Relaxed structures: HfTiB2

One point defect at a time was put into HfTiB2: Ti vacancy; B interstitial; O interstitial. The perfect cell has 32 atoms. Its lattice was held, and the atoms relaxed.

A neutral Ti vacancy in HfTiB2 (P21/m), 32-atom cell, relaxed in PBE (VASP):
31
Lattice="4.6804 0 -6.3045 4.7585 -6.2924 0.0588 -4.7585 -6.2924 -0.0588" pbc="T T T"
B 2.773 -7.08 -6.166
B 2.773 -3.931 -6.166
B 7.449 -7.1 -6.066
B 7.449 -3.912 -6.066
Ti 0.53 -7.037 -5.26
Ti 5.289 -10.267 -5.202
Ti 5.282 -7.087 -5.192
Ti 5.282 -3.925 -5.192
Hf 2.914 -11.798 -4.273
Hf 2.924 -8.67 -4.283
Hf 2.929 -5.506 -4.292
Hf 2.924 -2.342 -4.283
B 0.425 -8.636 -3.377
B 0.438 -5.506 -3.379
B 5.184 -8.668 -3.318
B 5.14 -5.506 -3.33
B -0.455 -7.074 -2.988
B 4.281 -7.119 -3.017
B -0.455 -3.938 -2.988
B 4.281 -3.893 -3.017
Hf 1.684 -10.261 -1.981
Hf 1.812 -7.071 -1.99
Hf 1.812 -3.94 -1.99
Hf 1.684 -0.751 -1.981
Ti -0.616 -8.57 -1.135
Ti -0.599 -5.506 -1.138
Ti -0.616 -2.442 -1.135
B -2.85 -8.634 -0.196
B -2.741 -5.506 -0.164
B 1.908 -8.67 -0.137
B 1.901 -5.506 -0.106

A neutral B interstitial in HfTiB2 (P21/m), 32-atom cell, relaxed in PBE (VASP):
33
Lattice="4.6804 0 -6.3045 4.7585 -6.2924 0.0588 -4.7585 -6.2924 -0.0588" pbc="T T T"
B 2.794 -10.245 -6.149
B 2.919 -7.079 -6.146
B 7.157 -7.079 -6.143
B 2.794 -3.913 -6.149
B 3.949 -0.787 -5.92
Ti 5.341 -10.263 -5.163
Ti 5.341 -3.895 -5.163
Ti 5.242 -7.079 -5.135
Ti 0.871 -7.079 -5.01
Hf 2.984 -11.845 -4.321
Hf 3.011 -8.688 -4.26
Hf 3.011 -5.47 -4.26
Hf 2.984 -2.313 -4.321
B 0.461 -8.668 -3.318
B 5.232 -8.649 -3.286
B 0.461 -5.49 -3.318
B 5.232 -5.509 -3.286
B -0.452 -7.079 -2.953
B -0.439 -3.942 -2.971
B 4.314 -7.079 -2.912
B 4.319 -3.924 -2.912
Hf 1.808 -10.253 -1.996
Hf 1.77 -7.079 -2.034
Hf 1.808 -3.905 -1.996
Hf 1.807 -0.787 -1.95
Ti -0.55 -8.677 -1.11
Ti -0.55 -5.481 -1.11
Ti 4.163 -5.497 -1.065
Ti -0.595 -2.368 -1.124
B -2.706 -8.661 -0.162
B 1.82 -8.696 -0.151
B -2.706 -5.497 -0.162
B 1.82 -5.462 -0.151

A neutral O interstitial in HfTiB2 (P21/m), 32-atom cell, relaxed in PBE (VASP):
33
Lattice="4.6804 0 -6.3045 4.7585 -6.2924 0.0588 -4.7585 -6.2924 -0.0588" pbc="T T T"
B 2.379 -7.031 -6.216
B 2.731 -10.159 -6.123
B 7.573 -7.031 -6.059
B 2.731 -3.903 -6.123
O 3.777 -7.031 -5.801
Ti 0.435 -7.031 -5.151
Ti 5.284 -10.183 -5.114
Ti 5.284 -3.88 -5.114
Ti 5.482 -7.031 -5.008
Hf 2.917 -8.583 -4.295
Hf 2.917 -5.48 -4.295
Hf 2.942 -11.722 -4.237
Hf 2.942 -2.34 -4.237
B 0.398 -8.603 -3.298
B 5.147 -8.615 -3.264
B 0.398 -5.46 -3.298
B 5.147 -5.447 -3.264
B -0.512 -7.031 -2.907
B 4.238 -7.031 -2.854
B -0.511 -3.883 -2.942
B 4.247 -3.888 -2.883
Hf 1.737 -10.152 -1.97
Hf 1.784 -7.031 -1.978
Hf 1.737 -3.911 -1.97
Hf 1.708 -0.739 -2.044
Ti -0.658 -8.576 -1.065
Ti -0.658 -5.487 -1.065
Ti -0.609 -2.327 -1.077
Ti 4.149 -5.444 -1.018
B -2.99 -5.43 -0.192
B 1.949 -8.595 -0.086
B 1.949 -5.467 -0.086
B 1.769 -2.341 -0.133
